Crystal record: SrPt3Ag2 (P6/mmm)

SrPt3Ag2 was built from SrAu3Ag2 (P6/mmm) by replacing Au by Pt.

r2SCAN: meta-GGA DFT (our DFT code), gave the structure
PBEsol: plane-wave DFT (our DFT code), relaxed for itself

Computing times, on virtual CPUs of a shared AMD EPYC server
Method | k-points | One run
r2SCAN (our DFT code) | 8×8×9 | 34 s on 1 CPU
PBEsol (our DFT code) | 8×8×9 | 28 s on 1 CPU
MS2 (VASP) | 8×8×9 | not given
OFR2 (VASP) | 8×8×9 | not given
HSE06 (our DFT code) | 7×7×7 | 37 s on 6 CPUs
One run is the wall time to compute the 6-atom cell from scratch, at fixed geometry with those k-points, plus any analysis of its bands, orbitals and charges, which differs between methods.

The plasma energy is the unscreened one, from the bands' slopes on the Fermi surface, which was sampled on a fine grid of its own, and not on the k-mesh. It is not the plasmon's energy, which is shifted by transitions between bands. Among metals that have been measured, Drude fits to optical data mostly come within 10% of such values for simple and noble metals. They are up to about 40% lower for transition metals and their compounds, and lower still for strongly correlated ones. The mean over directions is a root mean square. Spin-orbit coupling can matter with Pt: in tests on metals with 5d elements, it lowered the plasma energy by 5% typically and 17% at most. The resistivity is only the part that phonons cause in a perfect, ordered crystal, by the Boltzmann equation with harmonic phonons and no thermal expansion. In tests, half of 74 compounds measured 1.1 to 2 times r2SCAN's value, or 1.2 to 2.1 times PBEsol's, in part from their defects. A quarter measured more, carbides often several times as much, and a few about a third less than was computed. Spin-orbit coupling is left out, and can matter with Pt: in tests with Ta, W, Re, Ir and Pt, leaving it out put the resistivity 4 to 36% low. The mean over directions is the inverse of the mean conductivity, and is near a polycrystal's value.

Property | Method and value
Formation energy (eV/atom) | r2SCAN gives −0.471, PBEsol gives −0.387
Volume per atom (Å³) | r2SCAN gives 19.51, PBEsol gives 19.06
Resistivity from phonons at 300 K (mean over directions), in μΩ cm | PBEsol gives 15.4
Drude plasma energy (mean over directions), in eV | r2SCAN gives 4.41, PBEsol gives 4.24

It has no band gap in r2SCAN. It has none in HSE06 either.

At 0 K, r2SCAN finds an imaginary vibration in a supercell of 72 atoms, which may only come from too few k-points, though PBEsol finds no imaginary vibration in a supercell of 72 atoms.

data_SrPt3Ag2
_symmetry_space_group_name_H-M 'P6/mmm'
_symmetry_Int_Tables_number 191
_cell_length_a 5.465
_cell_length_b 5.465
_cell_length_c 4.525
_cell_angle_alpha 90
_cell_angle_beta 90
_cell_angle_gamma 120
loop_
_atom_site_label
_atom_site_fract_x
_atom_site_fract_y
_atom_site_fract_z
Sr1 0 0 0
Ag1 0.3333 0.6667 0
Pt1 0 0.5 0.5